Relaxed structures: BaCaMgAu2

In BaCaMgAu2, every Mg atom was replaced by Al, Zn or Ag. Each began in the structure of BaCaMgAu2, and the atoms and the lattice relaxed within its symmetry.

BaCaAlAu2 (I-4m2), unstable to distortion according to a learned potential, relaxed in PBEsol:
{"group": "I-4m2", "cell": {"a": 4.533, "c": 12.471}, "sites": [["Al", "2d", 0, 0.5, 0.75], ["Au", "4e", 0, 0, 0.3871], ["Ba", "2a", 0, 0, 0], ["Ca", "2c", 0, 0.5, 0.25]]}

BaCaZnAu2 (I-4m2), relaxed in PBEsol:
{"group": "I-4m2", "cell": {"a": 4.398, "c": 13.129}, "sites": [["Au", "4e", 0, 0, 0.3921], ["Ba", "2a", 0, 0, 0], ["Ca", "2c", 0, 0.5, 0.25], ["Zn", "2d", 0, 0.5, 0.75]]}

BaCaAgAu2 (I-4m2), relaxed in PBEsol:
{"group": "I-4m2", "cell": {"a": 4.381, "c": 13.461}, "sites": [["Ag", "2d", 0, 0.5, 0.75], ["Au", "4e", 0, 0, 0.3966], ["Ba", "2a", 0, 0, 0], ["Ca", "2c", 0, 0.5, 0.25]]}

BaCaAlAu2 (I-4m2), held on the lattice of BaCaMgAu2, relaxed in r2SCAN:
{"group": "I-4m2", "cell": {"a": 4.63, "c": 13.088}, "sites": [["Al", "2d", 0, 0.5, 0.75], ["Au", "4e", 0, 0, 0.3856], ["Ba", "2a", 0, 0, 0], ["Ca", "2c", 0, 0.5, 0.25]]}

BaCaAlAu2 (I-4m2), held on the lattice of BaCaMgAu2, relaxed in PBEsol:
{"group": "I-4m2", "cell": {"a": 4.578, "c": 12.911}, "sites": [["Al", "2d", 0, 0.5, 0.75], ["Au", "4e", 0, 0, 0.3872], ["Ba", "2a", 0, 0, 0], ["Ca", "2c", 0, 0.5, 0.25]]}
